Relaxed structures: Y2TaNbO8

A uniaxial stress strained Y2TaNbO8 along [010]. Positive strain is tensile. Indices refer to the conventional cell of the ordered crystal (C2). The atoms and the rest of the lattice relaxed, so that the only stress is the imposed one.

Y2TaNbO8 (C2), relaxed in PW91 (SIESTA):
{"group": "C2", "cell": {"a": 7.089, "b": 11.057, "c": 5.111, "beta": 131.32}, "sites": [["Nb", "2b", 0, 0.6067, 0.5], ["O", "4c", 0.1595, 0.2894, 0.9128], ["O", "4c", 0.1598, 0.7102, 0.4103], ["O", "4c", 0.2431, 0.5313, 0.9546], ["O", "4c", 0.2496, 0.4677, 0.4582], ["Ta", "2a", 0, 0.3957, 0], ["Y", "2a", 0, 0.8706, 0], ["Y", "2b", 0, 0.1297, 0.5]]}

Y2TaNbO8 (C2), -3% uniaxial strain along [010], relaxed in r2SCAN (VASP):
{"group": "C2", "cell": {"a": 7.07, "b": 10.653, "c": 5.111, "beta": 131.11}, "sites": [["Nb", "2b", 0, 0.607, 0.5], ["O", "4c", 0.1599, 0.713, 0.4125], ["O", "4c", 0.1603, 0.2861, 0.915], ["O", "4c", 0.239, 0.5306, 0.954], ["O", "4c", 0.2467, 0.4686, 0.459], ["Ta", "2a", 0, 0.3961, 0], ["Y", "2a", 0, 0.8706, 0], ["Y", "2b", 0, 0.1298, 0.5]]}

Y2TaNbO8 (C2), -3% uniaxial strain along [010], relaxed in PBE (GPAW):
{"group": "C2", "cell": {"a": 7.086, "b": 10.717, "c": 5.129, "beta": 131.0}, "sites": [["Nb", "2b", 0, 0.6067, 0.5], ["O", "4c", 0.158, 0.7118, 0.4108], ["O", "4c", 0.1585, 0.2869, 0.9109], ["O", "4c", 0.2387, 0.531, 0.9527], ["O", "4c", 0.2499, 0.4682, 0.4606], ["Ta", "2a", 0, 0.3971, 0], ["Y", "2a", 0, 0.8705, 0], ["Y", "2b", 0, 0.1298, 0.5]]}

Y2TaNbO8 (C2), -3% uniaxial strain along [010], relaxed in PW91 (SIESTA):
{"group": "C2", "cell": {"a": 7.135, "b": 10.726, "c": 5.148, "beta": 131.35}, "sites": [["Nb", "2b", 0, 0.608, 0.5], ["O", "4c", 0.1611, 0.2861, 0.9158], ["O", "4c", 0.1614, 0.7134, 0.4132], ["O", "4c", 0.2412, 0.5305, 0.9527], ["O", "4c", 0.2477, 0.4685, 0.4561], ["Ta", "2a", 0, 0.3946, 0], ["Y", "2a", 0, 0.871, 0], ["Y", "2b", 0, 0.1294, 0.5]]}

Y2TaNbO8 (C2), -1.5% uniaxial strain along [010], relaxed in r2SCAN (VASP):
{"group": "C2", "cell": {"a": 7.049, "b": 10.818, "c": 5.093, "beta": 131.11}, "sites": [["Nb", "2b", 0, 0.6063, 0.5], ["O", "4c", 0.1592, 0.7114, 0.4112], ["O", "4c", 0.1594, 0.2878, 0.9132], ["O", "4c", 0.2399, 0.531, 0.955], ["O", "4c", 0.2476, 0.4682, 0.46], ["Ta", "2a", 0, 0.3966, 0], ["Y", "2a", 0, 0.8703, 0], ["Y", "2b", 0, 0.13, 0.5]]}

Y2TaNbO8 (C2), -1.5% uniaxial strain along [010], relaxed in PBE (GPAW):
{"group": "C2", "cell": {"a": 7.065, "b": 10.883, "c": 5.111, "beta": 131.01}, "sites": [["Nb", "2b", 0, 0.6062, 0.5], ["O", "4c", 0.1577, 0.7102, 0.4101], ["O", "4c", 0.1581, 0.2886, 0.9097], ["O", "4c", 0.2395, 0.5314, 0.9538], ["O", "4c", 0.2492, 0.9678, 0.5383], ["Ta", "2a", 0, 0.3976, 0], ["Y", "2a", 0, 0.8702, 0], ["Y", "2b", 0, 0.13, 0.5]]}

Y2TaNbO8 (C2), -1.5% uniaxial strain along [010], relaxed in PW91 (SIESTA):
{"group": "C2", "cell": {"a": 7.111, "b": 10.892, "c": 5.13, "beta": 131.34}, "sites": [["Nb", "2b", 0, 0.6075, 0.5], ["O", "4c", 0.1605, 0.2877, 0.9145], ["O", "4c", 0.1608, 0.7119, 0.4121], ["O", "4c", 0.2422, 0.5309, 0.9535], ["O", "4c", 0.2487, 0.4681, 0.457], ["Ta", "2a", 0, 0.3951, 0], ["Y", "2a", 0, 0.8708, 0], ["Y", "2b", 0, 0.1295, 0.5]]}

Y2TaNbO8 (C2), +1.5% uniaxial strain along [010], relaxed in r2SCAN (VASP):
{"group": "C2", "cell": {"a": 7.011, "b": 11.147, "c": 5.059, "beta": 131.12}, "sites": [["Nb", "2b", 0, 0.605, 0.5], ["O", "4c", 0.1581, 0.2914, 0.9105], ["O", "4c", 0.1582, 0.708, 0.4094], ["O", "4c", 0.2415, 0.5318, 0.957], ["O", "4c", 0.2492, 0.4675, 0.462], ["Ta", "2a", 0, 0.3976, 0], ["Y", "2a", 0, 0.8698, 0], ["Y", "2b", 0, 0.1303, 0.5]]}

Y2TaNbO8 (C2), +1.5% uniaxial strain along [010], relaxed in PBE (GPAW):
{"group": "C2", "cell": {"a": 7.03, "b": 11.214, "c": 5.079, "beta": 131.06}, "sites": [["Nb", "2b", 0, 0.6051, 0.5], ["O", "4c", 0.1578, 0.2922, 0.9085], ["O", "4c", 0.1579, 0.7067, 0.4097], ["O", "4c", 0.2408, 0.5324, 0.956], ["O", "4c", 0.2475, 0.9669, 0.536], ["Ta", "2a", 0, 0.3985, 0], ["Y", "2a", 0, 0.87, 0], ["Y", "2b", 0, 0.13, 0.5]]}

Y2TaNbO8 (C2), +1.5% uniaxial strain along [010], relaxed in PW91 (SIESTA):
{"group": "C2", "cell": {"a": 7.066, "b": 11.224, "c": 5.094, "beta": 131.29}, "sites": [["Nb", "2b", 0, 0.6058, 0.5], ["O", "4c", 0.1586, 0.2914, 0.9111], ["O", "4c", 0.1589, 0.7083, 0.4088], ["O", "4c", 0.2438, 0.5317, 0.9561], ["O", "4c", 0.2494, 0.9673, 0.5402], ["Ta", "2a", 0, 0.3966, 0], ["Y", "2a", 0, 0.8704, 0], ["Y", "2b", 0, 0.1297, 0.5]]}

Y2TaNbO8 (C2), +3% uniaxial strain along [010], relaxed in r2SCAN (VASP):
{"group": "C2", "cell": {"a": 6.994, "b": 11.312, "c": 5.044, "beta": 131.14}, "sites": [["Nb", "2b", 0, 0.6044, 0.5], ["O", "4c", 0.1579, 0.2932, 0.9098], ["O", "4c", 0.158, 0.7063, 0.409], ["O", "4c", 0.2422, 0.5322, 0.9581], ["O", "4c", 0.25, 0.4671, 0.463], ["Ta", "2a", 0, 0.3981, 0], ["Y", "2a", 0, 0.8697, 0], ["Y", "2b", 0, 0.1303, 0.5]]}

Y2TaNbO8 (C2), +3% uniaxial strain along [010], relaxed in PBE (GPAW):
{"group": "C2", "cell": {"a": 7.014, "b": 11.38, "c": 5.065, "beta": 131.1}, "sites": [["Nb", "2b", 0, 0.6045, 0.5], ["O", "4c", 0.1581, 0.2941, 0.9085], ["O", "4c", 0.1584, 0.705, 0.4102], ["O", "4c", 0.2414, 0.533, 0.9571], ["O", "4c", 0.2468, 0.9664, 0.5348], ["Ta", "2a", 0, 0.3989, 0], ["Y", "2a", 0, 0.8701, 0], ["Y", "2b", 0, 0.1297, 0.5]]}

Y2TaNbO8 (C2), +3% uniaxial strain along [010], relaxed in PW91 (SIESTA):
{"group": "C2", "cell": {"a": 7.048, "b": 11.39, "c": 5.078, "beta": 131.3}, "sites": [["Nb", "2b", 0, 0.6052, 0.5], ["O", "4c", 0.1582, 0.2933, 0.9102], ["O", "4c", 0.1586, 0.7065, 0.4081], ["O", "4c", 0.2446, 0.5322, 0.9572], ["O", "4c", 0.2485, 0.9669, 0.5391], ["Ta", "2a", 0, 0.3971, 0], ["Y", "2a", 0, 0.8704, 0], ["Y", "2b", 0, 0.1296, 0.5]]}

Y2TaNbO8 (C2), +3% uniaxial strain along [010], other dimensions held, relaxed in r2SCAN (VASP):
{"group": "C2", "cell": {"a": 7.03, "b": 11.312, "c": 5.078, "beta": 131.12}, "sites": [["Nb", "2b", 0, 0.6046, 0.5], ["O", "4c", 0.1575, 0.2935, 0.9095], ["O", "4c", 0.1577, 0.706, 0.4087], ["O", "4c", 0.2421, 0.5326, 0.9559], ["O", "4c", 0.25, 0.9667, 0.5391], ["Ta", "2a", 0, 0.3979, 0], ["Y", "2a", 0, 0.87, 0], ["Y", "2b", 0, 0.1299, 0.5]]}

Y2TaNbO8 (C2), +3% uniaxial strain along [010], other dimensions held, relaxed in PBE (GPAW):
{"group": "C2", "cell": {"a": 7.048, "b": 11.38, "c": 5.094, "beta": 131.08}, "sites": [["Nb", "2b", 0, 0.6048, 0.5], ["O", "4c", 0.1579, 0.2944, 0.9083], ["O", "4c", 0.1582, 0.7047, 0.41], ["O", "4c", 0.2414, 0.5333, 0.9552], ["O", "4c", 0.2468, 0.966, 0.5369], ["Ta", "2a", 0, 0.3987, 0], ["Y", "2a", 0, 0.8705, 0], ["Y", "2b", 0, 0.1294, 0.5]]}

Y2TaNbO8 (C2), +3% uniaxial strain along [010], other dimensions held, relaxed in PW91 (SIESTA):
{"group": "C2", "cell": {"a": 7.076, "b": 11.39, "c": 5.106, "beta": 131.2}, "sites": [["Nb", "2b", 0, 0.6052, 0.5], ["O", "4c", 0.1577, 0.2936, 0.9096], ["O", "4c", 0.1581, 0.7062, 0.4075], ["O", "4c", 0.2446, 0.5325, 0.9554], ["O", "4c", 0.2488, 0.9665, 0.5411], ["Ta", "2a", 0, 0.3971, 0], ["Y", "2a", 0, 0.8707, 0], ["Y", "2b", 0, 0.1293, 0.5]]}
